PbCdSSe (Pmm2)

This crystal was modelled from PbSnSSe (Pmm2; itself made from PbS by substitution) by replacing Sn by Cd.

Structure relaxed by PBE in the program VASP. Relaxed separately: the machine-learned potential PET-OMat-S.

Computing times, on virtual CPUs of a shared server
Method | k-points | One run
PBE (VASP) | 9×7×9 | not given
r2SCAN (GPAW) | 9×7×9 | 3.1 min on 4 CPUs
PET-OMat-S | n/a | under 1 s on 1 CPU
One run is the wall time to compute the 4-atom cell from scratch, at fixed geometry with those k-points, plus any analysis of its bands, orbitals and charges, which differs between methods.

A machine-learned potential finds that this structure, once disturbed, distorts and gains at least 37 meV per atom. The density of states is a broadened average over interpolated bands, and can be 20% or more from the value at the Fermi level itself. The formation energy's elemental references include the S8 molecule.

data_PbCdSSe
_symmetry_space_group_name_H-M 'Pmm2'
_symmetry_Int_Tables_number 25
_cell_length_a 4.322
_cell_length_b 5.747
_cell_length_c 4.424
_cell_angle_alpha 90
_cell_angle_beta 90
_cell_angle_gamma 90
loop_
_atom_site_label
_atom_site_fract_x
_atom_site_fract_y
_atom_site_fract_z
S1 0.5 0 0.823
Se1 0 0.5 0.286
Cd1 0 0 0.1357
Pb1 0.5 0.5 0.7553

At 0 K, PET-OMat-S finds it unstable, with imaginary vibration in a supercell of 32 atoms (down to 49i cm⁻¹).

Method | Formation energy (eV/atom) | Volume per atom (Å³) | Bulk modulus (GPa) | Density of states at E_F (states/eV per atom)
PBE | −0.468 | 27.47 | n/a | 0.05
PET-OMat-S | −0.474 | 27.74 | 29 | n/a

It has no band gap in PBE, and the states at the Fermi level are mainly Se p, S p and Pb s. Local-orbital WC in the program SIESTA disagrees on the volume per atom, giving 25.52 Å³.